Relaxed structures: Hf3C2N

The outermost plane of C on both faces of a (001) film of Hf3C2N was replaced by B, Si or P. The film has 12 atoms in its cell. They relaxed, at the in-plane lattice that an earlier step gave it.

A (001) film of Hf3C2N, about 14 Å thick, relaxed in PBEsol (VASP):
12
Lattice="3.2297 0 0 0 3.2297 0 0 0 24.4347" pbc="T T F"
C 1.615 1.615 6.543
Hf 0 0 6.615
N 0 0 8.751
Hf 1.615 1.615 8.832
Hf 0 0 11.088
C 1.615 1.615 11.064
Hf 1.615 1.615 13.346
C 0 0 13.37
Hf 0 0 15.603
N 1.615 1.615 15.684
Hf 1.615 1.615 17.82
C 0 0 17.892

A (001) film of Hf3C2N, about 14 Å thick, with B for the outermost C, relaxed in PBEsol (VASP):
12
Lattice="3.2297 0 0 0 3.2297 0 0 0 24.3495" pbc="T T F"
B 1.615 1.615 6.4
Hf 0 0 6.55
N 0 0 8.763
Hf 1.615 1.615 8.754
Hf 0 0 11.03
C 1.615 1.615 11.006
C 0 0 13.343
Hf 1.615 1.615 13.32
Hf 0 0 15.596
N 1.615 1.615 15.586
Hf 1.615 1.615 17.799
B 0 0 17.95

A (001) film of Hf3C2N, about 14 Å thick, with Si for the outermost C, relaxed in PBEsol (VASP):
12
Lattice="3.2297 0 0 0 3.2297 0 0 0 24.3495" pbc="T T F"
Si 1.615 1.615 5.444
Hf 0 0 6.634
N 0 0 8.781
Hf 1.615 1.615 8.813
Hf 0 0 11.047
C 1.615 1.615 10.994
Hf 1.615 1.615 13.302
C 0 0 13.356
Hf 0 0 15.536
N 1.615 1.615 15.568
Hf 1.615 1.615 17.715
Si 0 0 18.906

A (001) film of Hf3C2N, about 14 Å thick, with P for the outermost C, relaxed in PBEsol (VASP):
12
Lattice="3.2297 0 0 0 3.2297 0 0 0 24.3495" pbc="T T F"
P 1.615 1.615 5.782
Hf 0 0 6.637
N 0 0 8.802
Hf 1.615 1.615 8.775
Hf 0 0 11.03
C 1.615 1.615 11.002
C 0 0 13.347
Hf 1.615 1.615 13.319
N 1.615 1.615 15.547
Hf 0 0 15.574
Hf 1.615 1.615 17.713
P 0 0 18.568
